Relaxed structures: Sc3FeGa3Sn2

Films of Sc3FeGa3Sn2 with (10-10) faces were cut to different thicknesses. Each has the bulk's composition, and bare surfaces. Indices refer to the conventional cell of the ordered crystal (P-62m). The in-plane lattice was held at the bulk's, and all atoms relaxed.

The (10-10) surface of Sc3FeGa3Sn2 (P-62m), 6.0 Å film, relaxed in r2SCAN:
9
Lattice="6.993 0 0 0 4.0689 0 0 0 17.4495" pbc="T T F"
Sn 6.987 2.034 6.431
Sc 4.746 0 6.656
Ga 2.698 2.034 7.437
Sc 0.861 0 8.725
Fe 3.487 0 8.725
Ga 5.253 2.034 8.725
Ga 2.698 2.034 10.012
Sc 4.746 0 10.793
Sn 6.987 2.034 11.019

The (10-10) surface of Sc3FeGa3Sn2 (P-62m), 6.0 Å film, relaxed in PBEsol:
9
Lattice="6.9284 0 0 0 4.034 0 0 0 17.4495" pbc="T T F"
Sn 6.925 2.017 6.438
Sc 4.697 0 6.663
Ga 2.671 2.017 7.437
Sc 0.84 0 8.725
Fe 3.464 0 8.725
Ga 5.214 2.017 8.725
Ga 2.671 2.017 10.012
Sc 4.697 0 10.786
Sn 6.925 2.017 11.012

The (10-10) surface of Sc3FeGa3Sn2 (P-62m), 6.0 Å film, relaxed in r2SCAN+rVV10:
9
Lattice="6.9635 0 0 0 4.0558 0 0 0 17.4495" pbc="T T F"
Sn -0.001 2.028 6.434
Sc 4.722 0 6.646
Ga 2.685 2.028 7.44
Sc 0.844 0 8.725
Fe 3.485 0 8.725
Ga 5.231 2.028 8.725
Ga 2.685 2.028 10.01
Sc 4.722 0 10.803
Sn -0.001 2.028 11.015

The (10-10) surface of Sc3FeGa3Sn2 (P-62m), 12.0 Å film, relaxed in r2SCAN:
18
Lattice="6.993 0 0 0 4.0689 0 0 0 23.4498" pbc="T T F"
Sn 6.977 2.034 6.532
Sc 4.823 0 6.681
Ga 2.655 2.034 7.459
Sc 0.873 0 8.669
Fe 3.5 0 8.694
Ga 5.111 2.034 8.721
Ga 2.735 2.034 10.029
Sn 0.007 2.034 10.755
Sc 4.788 0 10.931
Sc 1.291 0 12.519
Sn 3.504 2.034 12.695
Ga 6.231 2.034 13.421
Ga 1.614 2.034 14.729
Fe 0.003 0 14.756
Sc 4.369 0 14.781
Ga 6.152 2.034 15.991
Sc 1.327 0 16.769
Sn 3.481 2.034 16.918

The (10-10) surface of Sc3FeGa3Sn2 (P-62m), 12.0 Å film, relaxed in PBEsol:
18
Lattice="6.9284 0 0 0 4.034 0 0 0 23.4498" pbc="T T F"
Sn 6.906 2.017 6.549
Sc 4.731 0 6.708
Ga 2.625 2.017 7.473
Sc 0.846 0 8.698
Fe 3.482 0 8.736
Ga 5.079 2.017 8.743
Ga 2.715 2.017 10.046
Sn 0.02 2.017 10.76
Sc 4.773 0 10.968
Sc 1.309 0 12.482
Sn 3.485 2.017 12.69
Ga 6.179 2.017 13.404
Fe 0.018 0 14.714
Ga 1.615 2.017 14.707
Sc 4.311 0 14.752
Ga 6.09 2.017 15.977
Sc 1.267 0 16.741
Sn 3.442 2.017 16.901

The (10-10) surface of Sc3FeGa3Sn2 (P-62m), 12.0 Å film, relaxed in r2SCAN+rVV10:
18
Lattice="6.9635 0 0 0 4.0558 0 0 0 23.4498" pbc="T T F"
Sn 6.948 2.028 6.537
Sc 4.785 0 6.682
Ga 2.642 2.028 7.469
Sc 0.861 0 8.679
Fe 3.49 0 8.711
Ga 5.094 2.028 8.729
Ga 2.725 2.028 10.037
Sn 0.012 2.028 10.755
Sc 4.778 0 10.945
Sc 1.297 0 12.504
Sn 3.494 2.028 12.694
Ga 6.207 2.028 13.412
Fe 0.008 0 14.739
Ga 1.612 2.028 14.721
Sc 4.342 0 14.77
Ga 6.124 2.028 15.981
Sc 1.303 0 16.768
Sn 3.466 2.028 16.913

The (10-10) surface of Sc3FeGa3Sn2 (P-62m), 18.0 Å film, relaxed in r2SCAN:
27
Lattice="6.993 0 0 0 4.0689 0 0 0 29.4501" pbc="T T F"
Sn 6.977 2.034 6.471
Sc 4.82 0 6.636
Ga 2.656 2.034 7.432
Sc 0.868 0 8.64
Fe 3.501 0 8.664
Ga 5.131 2.034 8.683
Ga 2.748 2.034 9.999
Sn 0.014 2.034 10.711
Sc 4.794 0 10.91
Sc 1.278 0 12.506
Sn 3.487 2.034 12.704
Ga 6.213 2.034 13.387
Sc 4.434 0 14.725
Fe 6.987 0 14.725
Ga 1.508 2.034 14.725
Ga 6.213 2.034 16.063
Sn 3.487 2.034 16.746
Sc 1.278 0 16.944
Sc 4.794 0 18.54
Sn 0.014 2.034 18.739
Ga 2.748 2.034 19.451
Sc 0.868 0 20.81
Fe 3.501 0 20.786
Ga 5.131 2.034 20.767
Ga 2.656 2.034 22.018
Sc 4.82 0 22.814
Sn 6.977 2.034 22.979

The (10-10) surface of Sc3FeGa3Sn2 (P-62m), 18.0 Å film, relaxed in PBEsol:
27
Lattice="6.9284 0 0 0 4.034 0 0 0 29.4501" pbc="T T F"
Sn 6.9 2.017 6.509
Sc 4.705 0 6.689
Ga 2.623 2.017 7.465
Sc 0.841 0 8.698
Fe 3.486 0 8.738
Ga 5.096 2.017 8.729
Ga 2.726 2.017 10.039
Sn 0.024 2.017 10.744
Sc 4.771 0 10.975
Sc 1.291 0 12.503
Sn 3.463 2.017 12.725
Ga 6.161 2.017 13.391
Fe 0.005 0 14.725
Sc 4.376 0 14.725
Ga 1.516 2.017 14.725
Ga 6.161 2.017 16.059
Sn 3.463 2.017 16.725
Sc 1.291 0 16.947
Sc 4.771 0 18.475
Sn 0.024 2.017 18.706
Ga 2.726 2.017 19.412
Fe 3.486 0 20.712
Ga 5.096 2.017 20.721
Sc 0.841 0 20.753
Ga 2.623 2.017 21.986
Sc 4.705 0 22.761
Sn 6.9 2.017 22.941

The (10-10) surface of Sc3FeGa3Sn2 (P-62m), 18.0 Å film, relaxed in r2SCAN+rVV10:
27
Lattice="6.9635 0 0 0 4.0558 0 0 0 29.4501" pbc="T T F"
Sn 6.946 2.028 6.49
Sc 4.771 0 6.651
Ga 2.642 2.028 7.45
Sc 0.855 0 8.665
Fe 3.491 0 8.698
Ga 5.111 2.028 8.705
Ga 2.735 2.028 10.019
Sn 0.016 2.028 10.727
Sc 4.781 0 10.938
Sc 1.284 0 12.505
Sn 3.477 2.028 12.715
Ga 6.191 2.028 13.391
Fe 0 0 14.725
Sc 4.41 0 14.725
Ga 1.512 2.028 14.725
Ga 6.191 2.028 16.06
Sn 3.477 2.028 16.735
Sc 1.284 0 16.945
Sc 4.781 0 18.512
Sn 0.016 2.028 18.724
Ga 2.735 2.028 19.431
Ga 5.111 2.028 20.745
Sc 0.855 0 20.785
Fe 3.491 0 20.752
Ga 2.642 2.028 22
Sc 4.771 0 22.799
Sn 6.946 2.028 22.961
